Relaxed structures: AuAgIn

Films of AuAgIn with (110) faces were cut to different thicknesses. Each has the bulk's composition, and bare surfaces. The in-plane lattice was held at the bulk's, and all atoms relaxed.

The (110) surface of AuAgIn (I4mm), 7.6 Å film, relaxed in r2SCAN:
9
Lattice="5.0699 0.0302 0 -2.5 4.4108 0 0 0 18.0515" pbc="T T F"
In 3.779 0.777 6.264
Au -1.267 3.697 6.431
Ag 1.271 2.229 6.455
Ag 5.044 0.045 9.026
Au 2.556 1.485 9.026
In 0.001 2.963 9.026
Ag 1.271 2.229 11.597
Au -1.267 3.697 11.62
In 3.779 0.777 11.788

The (110) surface of AuAgIn (I4mm), 7.6 Å film, relaxed in PBEsol:
9
Lattice="5.0429 0 0 -2.5128 4.3722 0 0 0 18.0515" pbc="T T F"
In 3.755 0.745 6.316
Ag 1.25 2.195 6.509
Au -1.279 3.658 6.485
Ag 5.016 0.015 9.026
Au 2.534 1.452 9.026
In -0.018 2.929 9.026
Ag 1.25 2.195 11.542
Au -1.279 3.658 11.566
In 3.755 0.745 11.735

The (110) surface of AuAgIn (I4mm), 10.1 Å film, relaxed in r2SCAN:
12
Lattice="5.0699 0.0302 0 -2.5 4.4108 0 0 0 20.5773" pbc="T T F"
In 3.775 0.779 6.292
Ag 1.266 2.231 6.434
Au -1.26 3.693 6.423
Ag 5.054 0.04 9.012
Au 2.546 1.49 9.009
In -0.008 2.969 8.983
In 3.777 0.778 11.594
Ag 1.269 2.23 11.565
Au -1.239 3.681 11.569
Ag 5.051 0.041 14.143
Au 2.525 1.503 14.155
In -0.01 2.97 14.285

The (110) surface of AuAgIn (I4mm), 10.1 Å film, relaxed in PBEsol:
12
Lattice="5.0429 0 0 -2.5128 4.3722 0 0 0 20.5773" pbc="T T F"
In 3.753 0.747 6.355
Ag 1.245 2.198 6.504
Au -1.272 3.654 6.491
Ag 5.027 0.009 9.022
Au 2.518 1.461 9.025
In -0.023 2.932 9.015
In 3.755 0.745 11.562
Ag 1.25 2.195 11.555
Au -1.26 3.647 11.552
Ag 5.023 0.011 14.073
Au 2.505 1.468 14.087
In -0.025 2.933 14.222

The (110) surface of AuAgIn (I4mm), 12.6 Å film, relaxed in r2SCAN:
15
Lattice="5.0699 0.0302 0 -2.5 4.4108 0 0 0 23.103" pbc="T T F"
In 3.775 0.78 6.271
Ag 1.266 2.232 6.394
Au -1.269 3.699 6.39
Ag 5.063 0.034 8.982
Au 2.538 1.495 8.978
In -0.001 2.965 8.974
In 3.776 0.779 11.552
Ag 1.284 2.221 11.552
Au -1.261 3.694 11.552
Ag 5.063 0.034 14.121
Au 2.538 1.495 14.125
In -0.001 2.965 14.129
Ag 1.266 2.232 16.709
Au -1.269 3.699 16.713
In 3.775 0.78 16.832

The (110) surface of AuAgIn (I4mm), 12.6 Å film, relaxed in PBEsol:
15
Lattice="5.0429 0 0 -2.5128 4.3722 0 0 0 23.103" pbc="T T F"
In 3.753 0.746 6.352
Ag 1.246 2.197 6.483
Au -1.28 3.659 6.476
Ag 5.036 0.004 9.013
Au 2.512 1.465 9.012
In -0.019 2.929 9.02
In 3.752 0.747 11.552
Ag 1.267 2.185 11.552
Au -1.285 3.662 11.552
Ag 5.036 0.004 14.09
Au 2.512 1.465 14.091
In -0.019 2.929 14.083
Ag 1.246 2.197 16.62
Au -1.28 3.659 16.627
In 3.753 0.746 16.752

The (110) surface of AuAgIn (I4mm), 15.2 Å film, relaxed in r2SCAN:
18
Lattice="5.0699 0.0302 0 -2.5 4.4108 0 0 0 25.6288" pbc="T T F"
In 3.769 0.783 6.248
Au -1.263 3.695 6.348
Ag 1.26 2.235 6.366
Ag 5.061 0.035 8.936
Au 2.543 1.492 8.94
In -0.004 2.967 8.947
In 3.776 0.779 11.534
Ag 1.288 2.219 11.523
Au -1.262 3.694 11.514
Au 2.523 1.504 14.115
In -0.009 2.969 14.095
Ag -2.497 4.409 14.105
In 3.781 0.776 16.682
Ag 1.276 2.226 16.693
Au -1.241 3.682 16.689
Ag 5.045 0.045 19.263
Au 2.522 1.505 19.281
In -0.016 2.974 19.381

The (110) surface of AuAgIn (I4mm), 15.2 Å film, relaxed in PBEsol:
18
Lattice="5.0429 0 0 -2.5128 4.3722 0 0 0 25.6288" pbc="T T F"
In 3.752 0.747 6.369
Ag 1.241 2.2 6.5
Au -1.274 3.655 6.49
Ag 5.03 0.007 9.01
Au 2.516 1.462 9.012
In -0.021 2.93 9.034
Ag 1.268 2.185 11.548
Au -1.285 3.662 11.544
In 3.754 0.746 11.56
Au 2.493 1.476 14.085
In -0.024 2.932 14.069
Ag -2.51 4.371 14.081
In 3.757 0.744 16.595
Ag 1.252 2.194 16.619
Au -1.261 3.648 16.616
Ag 5.019 0.014 19.129
Au 2.504 1.469 19.138
In -0.026 2.933 19.26
